Relaxed structures: Be4CdZn3Te8

One point defect at a time was put into Be4CdZn3Te8: Be vacancy (site 1 of 4); Be vacancy (site 2 of 4); Te vacancy (site 6 of 8). The perfect cell has 48 atoms. Its lattice was held, and the atoms relaxed.

Be4CdZn3Te8 (P3m1), relaxed in r2SCAN+rVV10:
{"group": "P3m1", "cell": {"a": 4.157, "c": 27.756}, "sites": [["Be", "1b", "1/3", "2/3", 0.1168], ["Be", "1b", "1/3", "2/3", 0.38], ["Be", "1b", "1/3", "2/3", 0.6254], ["Be", "1c", "2/3", "1/3", 0.0003], ["Cd", "1c", "2/3", "1/3", 0.2446], ["Te", "1b", "1/3", "2/3", 0.0283], ["Te", "1b", "1/3", "2/3", 0.2924], ["Te", "1b", "1/3", "2/3", 0.5373], ["Te", "1b", "1/3", "2/3", 0.7828], ["Te", "1c", "2/3", "1/3", 0.1444], ["Te", "1c", "2/3", "1/3", 0.4071], ["Te", "1c", "2/3", "1/3", 0.6528], ["Te", "1c", "2/3", "1/3", 0.9124], ["Zn", "1b", "1/3", "2/3", 0.8768], ["Zn", "1c", "2/3", "1/3", 0.5014], ["Zn", "1c", "2/3", "1/3", 0.7472]]}

A neutral Be vacancy (site 1 of 4) in Be4CdZn3Te8 (P3m1), 48-atom cell, spin-polarized, relaxed in r2SCAN:
{"group": "P31m", "cell": {"a": 7.238, "c": 27.86}, "sites": [["Be", "2b", "1/3", "2/3", 0.9997], ["Be", "3c", 0, 0.3323, 0.3799], ["Be", "3c", 0, 0.3336, 0.6255], ["Be", "3c", 0, 0.3416, 0.1152], ["Cd", "1a", 0, 0, 0.2398], ["Cd", "2b", "1/3", "2/3", 0.2443], ["Te", "1a", 0, 0, 0.1406], ["Te", "1a", 0, 0, 0.4075], ["Te", "1a", 0, 0, 0.6525], ["Te", "1a", 0, 0, 0.9199], ["Te", "2b", "1/3", "2/3", 0.1451], ["Te", "2b", "1/3", "2/3", 0.4068], ["Te", "2b", "1/3", "2/3", 0.6528], ["Te", "2b", "1/3", "2/3", 0.9115], ["Te", "3c", 0, 0.3288, 0.2921], ["Te", "3c", 0, 0.3326, 0.783], ["Te", "3c", 0, 0.3338, 0.5371], ["Te", "3c", 0, 0.3591, 0.0291], ["Zn", "1a", 0, 0, 0.5021], ["Zn", "1a", 0, 0, 0.7473], ["Zn", "2b", "1/3", "2/3", 0.5016], ["Zn", "2b", "1/3", "2/3", 0.7478], ["Zn", "3c", 0, 0.3186, 0.878]]}

A neutral Be vacancy (site 1 of 4) in Be4CdZn3Te8 (P3m1), 48-atom cell, spin-polarized, relaxed in PBEsol (doubtful):
{"group": "P31m", "cell": {"a": 7.17, "c": 27.601}, "sites": [["Be", "2b", "1/3", "2/3", 0.0003], ["Be", "3c", 0, 0.6594, 0.1146], ["Be", "3c", 0, 0.6661, 0.6259], ["Be", "3c", 0, 0.6677, 0.3797], ["Cd", "1a", 0, 0, 0.2391], ["Cd", "2b", "1/3", "2/3", 0.2432], ["Te", "1a", 0, 0, 0.1399], ["Te", "1a", 0, 0, 0.407], ["Te", "1a", 0, 0, 0.6522], ["Te", "1a", 0, 0, 0.9241], ["Te", "2b", "1/3", "2/3", 0.144], ["Te", "2b", "1/3", "2/3", 0.4063], ["Te", "2b", "1/3", "2/3", 0.6531], ["Te", "2b", "1/3", "2/3", 0.9121], ["Te", "3c", 0, 0.6465, 0.0281], ["Te", "3c", 0, 0.666, 0.5374], ["Te", "3c", 0, 0.6684, 0.7838], ["Te", "3c", 0, 0.6711, 0.2918], ["Zn", "1a", 0, 0, 0.502], ["Zn", "1a", 0, 0, 0.7471], ["Zn", "2b", "1/3", "2/3", 0.5013], ["Zn", "2b", "1/3", "2/3", 0.7484], ["Zn", "3c", 0, 0.6847, 0.8789]]}

A neutral Be vacancy (site 1 of 4) in Be4CdZn3Te8 (P3m1), 48-atom cell, spin-polarized, relaxed in r2SCAN+rVV10:
{"group": "P31m", "cell": {"a": 7.199, "c": 27.756}, "sites": [["Be", "2b", "1/3", "2/3", 0.9998], ["Be", "3c", 0, 0.6595, 0.1149], ["Be", "3c", 0, 0.6663, 0.6257], ["Be", "3c", 0, 0.6676, 0.38], ["Cd", "1a", 0, 0, 0.2398], ["Cd", "2b", "1/3", "2/3", 0.2438], ["Te", "1a", 0, 0, 0.1408], ["Te", "1a", 0, 0, 0.4075], ["Te", "1a", 0, 0, 0.6525], ["Te", "1a", 0, 0, 0.9209], ["Te", "2b", "1/3", "2/3", 0.1447], ["Te", "2b", "1/3", "2/3", 0.4069], ["Te", "2b", "1/3", "2/3", 0.653], ["Te", "2b", "1/3", "2/3", 0.9115], ["Te", "3c", 0, 0.6466, 0.0286], ["Te", "3c", 0, 0.6662, 0.5373], ["Te", "3c", 0, 0.6676, 0.7833], ["Te", "3c", 0, 0.6707, 0.2922], ["Zn", "1a", 0, 0, 0.5021], ["Zn", "1a", 0, 0, 0.7472], ["Zn", "2b", "1/3", "2/3", 0.5015], ["Zn", "2b", "1/3", "2/3", 0.7479], ["Zn", "3c", 0, 0.6823, 0.8781]]}

A neutral Be vacancy (site 2 of 4) in Be4CdZn3Te8 (P3m1), 48-atom cell, spin-polarized, relaxed in r2SCAN:
{"group": "P31m", "cell": {"a": 7.238, "c": 27.86}, "sites": [["Be", "1a", 0, 0, 0.1163], ["Be", "1a", 0, 0, 0.3802], ["Be", "2b", "1/3", "2/3", 0.1161], ["Be", "2b", "1/3", "2/3", 0.3808], ["Be", "2b", "1/3", "2/3", 0.6248], ["Be", "3c", 0, 0.6676, 0.9998], ["Cd", "3c", 0, 0.666, 0.2439], ["Te", "1a", 0, 0, 0.0283], ["Te", "1a", 0, 0, 0.2918], ["Te", "1a", 0, 0, 0.5444], ["Te", "1a", 0, 0, 0.7805], ["Te", "2b", "1/3", "2/3", 0.028], ["Te", "2b", "1/3", "2/3", 0.2923], ["Te", "2b", "1/3", "2/3", 0.5365], ["Te", "2b", "1/3", "2/3", 0.784], ["Te", "3c", 0, 0.6447, 0.6535], ["Te", "3c", 0, 0.6665, 0.1439], ["Te", "3c", 0, 0.6673, 0.4072], ["Te", "3c", 0, 0.6687, 0.9124], ["Zn", "1a", 0, 0, 0.8745], ["Zn", "2b", "1/3", "2/3", 0.8775], ["Zn", "3c", 0, 0.6608, 0.7459], ["Zn", "3c", 0, 0.6808, 0.5028]]}

A neutral Be vacancy (site 2 of 4) in Be4CdZn3Te8 (P3m1), 48-atom cell, spin-polarized, relaxed in PBEsol (doubtful):
{"group": "P31m", "cell": {"a": 7.17, "c": 27.601}, "sites": [["Be", "1a", 0, 0, 0.1167], ["Be", "1a", 0, 0, 0.3803], ["Be", "2b", "1/3", "2/3", 0.1164], ["Be", "2b", "1/3", "2/3", 0.3814], ["Be", "2b", "1/3", "2/3", 0.6255], ["Be", "3c", 0, 0.3326, 0.0003], ["Cd", "3c", 0, 0.3344, 0.2439], ["Te", "1a", 0, 0, 0.0284], ["Te", "1a", 0, 0, 0.2919], ["Te", "1a", 0, 0, 0.5472], ["Te", "1a", 0, 0, 0.7803], ["Te", "2b", "1/3", "2/3", 0.0281], ["Te", "2b", "1/3", "2/3", 0.2927], ["Te", "2b", "1/3", "2/3", 0.5368], ["Te", "2b", "1/3", "2/3", 0.7834], ["Te", "3c", 0, 0.3313, 0.9126], ["Te", "3c", 0, 0.332, 0.4073], ["Te", "3c", 0, 0.3336, 0.1439], ["Te", "3c", 0, 0.3472, 0.6519], ["Zn", "1a", 0, 0, 0.8743], ["Zn", "2b", "1/3", "2/3", 0.8771], ["Zn", "3c", 0, 0.3172, 0.503], ["Zn", "3c", 0, 0.3389, 0.7445]]}

A neutral Be vacancy (site 2 of 4) in Be4CdZn3Te8 (P3m1), 48-atom cell, spin-polarized, relaxed in r2SCAN+rVV10:
{"group": "P31m", "cell": {"a": 7.199, "c": 27.756}, "sites": [["Be", "1a", 0, 0, 0.1164], ["Be", "1a", 0, 0, 0.3804], ["Be", "2b", "1/3", "2/3", 0.1162], ["Be", "2b", "1/3", "2/3", 0.3812], ["Be", "2b", "1/3", "2/3", 0.6252], ["Be", "3c", 0, 0.3326, 0.9998], ["Cd", "3c", 0, 0.3341, 0.2438], ["Te", "1a", 0, 0, 0.0283], ["Te", "1a", 0, 0, 0.292], ["Te", "1a", 0, 0, 0.5453], ["Te", "1a", 0, 0, 0.7807], ["Te", "2b", "1/3", "2/3", 0.0279], ["Te", "2b", "1/3", "2/3", 0.2925], ["Te", "2b", "1/3", "2/3", 0.5367], ["Te", "2b", "1/3", "2/3", 0.7838], ["Te", "3c", 0, 0.3314, 0.9123], ["Te", "3c", 0, 0.3326, 0.4074], ["Te", "3c", 0, 0.3336, 0.144], ["Te", "3c", 0, 0.3493, 0.653], ["Zn", "1a", 0, 0, 0.8743], ["Zn", "2b", "1/3", "2/3", 0.8771], ["Zn", "3c", 0, 0.3187, 0.5028], ["Zn", "3c", 0, 0.3386, 0.7454]]}

A neutral Te vacancy (site 6 of 8) in Be4CdZn3Te8 (P3m1), 48-atom cell, relaxed in r2SCAN:
{"group": "P31m", "cell": {"a": 7.238, "c": 27.86}, "sites": [["Be", "1a", 0, 0, 0.1181], ["Be", "1a", 0, 0, 0.3926], ["Be", "1a", 0, 0, 0.6237], ["Be", "2b", "1/3", "2/3", 0.1219], ["Be", "2b", "1/3", "2/3", 0.3706], ["Be", "2b", "1/3", "2/3", 0.6235], ["Be", "3c", 0, 0.6658, 0.0029], ["Cd", "3c", 0, 0.7599, 0.2514], ["Te", "1a", 0, 0, 0.0294], ["Te", "1a", 0, 0, 0.5342], ["Te", "1a", 0, 0, 0.7828], ["Te", "2b", "1/3", "2/3", 0.0315], ["Te", "2b", "1/3", "2/3", 0.2843], ["Te", "2b", "1/3", "2/3", 0.5341], ["Te", "2b", "1/3", "2/3", 0.7825], ["Te", "3c", 0, 0.6659, 0.9136], ["Te", "3c", 0, 0.6659, 0.4022], ["Te", "3c", 0, 0.6667, 0.6511], ["Te", "3c", 0, 0.6714, 0.1486], ["Zn", "1a", 0, 0, 0.8785], ["Zn", "2b", "1/3", "2/3", 0.878], ["Zn", "3c", 0, 0.6663, 0.4983], ["Zn", "3c", 0, 0.6669, 0.7471]]}

A neutral Te vacancy (site 6 of 8) in Be4CdZn3Te8 (P3m1), 48-atom cell, relaxed in PBEsol:
{"group": "P31m", "cell": {"a": 7.17, "c": 27.601}, "sites": [["Be", "1a", 0, 0, 0.1186], ["Be", "1a", 0, 0, 0.3897], ["Be", "1a", 0, 0, 0.6233], ["Be", "2b", "1/3", "2/3", 0.1228], ["Be", "2b", "1/3", "2/3", 0.3705], ["Be", "2b", "1/3", "2/3", 0.6232], ["Be", "3c", 0, 0.3344, 0.0038], ["Cd", "3c", 0, 0.2395, 0.252], ["Te", "1a", 0, 0, 0.0299], ["Te", "1a", 0, 0, 0.5339], ["Te", "1a", 0, 0, 0.783], ["Te", "2b", "1/3", "2/3", 0.0324], ["Te", "2b", "1/3", "2/3", 0.2838], ["Te", "2b", "1/3", "2/3", 0.5337], ["Te", "2b", "1/3", "2/3", 0.7826], ["Te", "3c", 0, 0.328, 0.1492], ["Te", "3c", 0, 0.3334, 0.6506], ["Te", "3c", 0, 0.3343, 0.9145], ["Te", "3c", 0, 0.335, 0.4012], ["Zn", "1a", 0, 0, 0.8789], ["Zn", "2b", "1/3", "2/3", 0.8782], ["Zn", "3c", 0, 0.333, 0.7467], ["Zn", "3c", 0, 0.3333, 0.4975]]}

A neutral Te vacancy (site 6 of 8) in Be4CdZn3Te8 (P3m1), 48-atom cell, relaxed in r2SCAN+rVV10:
{"group": "P31m", "cell": {"a": 7.199, "c": 27.756}, "sites": [["Be", "1a", 0, 0, 0.1184], ["Be", "1a", 0, 0, 0.3911], ["Be", "1a", 0, 0, 0.6235], ["Be", "2b", "1/3", "2/3", 0.1225], ["Be", "2b", "1/3", "2/3", 0.3704], ["Be", "2b", "1/3", "2/3", 0.6233], ["Be", "3c", 0, 0.3343, 0.0032], ["Cd", "3c", 0, 0.2391, 0.252], ["Te", "1a", 0, 0, 0.0297], ["Te", "1a", 0, 0, 0.534], ["Te", "1a", 0, 0, 0.7829], ["Te", "2b", "1/3", "2/3", 0.032], ["Te", "2b", "1/3", "2/3", 0.284], ["Te", "2b", "1/3", "2/3", 0.5338], ["Te", "2b", "1/3", "2/3", 0.7825], ["Te", "3c", 0, 0.3285, 0.1493], ["Te", "3c", 0, 0.3334, 0.651], ["Te", "3c", 0, 0.3342, 0.9138], ["Te", "3c", 0, 0.3345, 0.4017], ["Zn", "1a", 0, 0, 0.8785], ["Zn", "2b", "1/3", "2/3", 0.8779], ["Zn", "3c", 0, 0.333, 0.7469], ["Zn", "3c", 0, 0.3335, 0.4978]]}
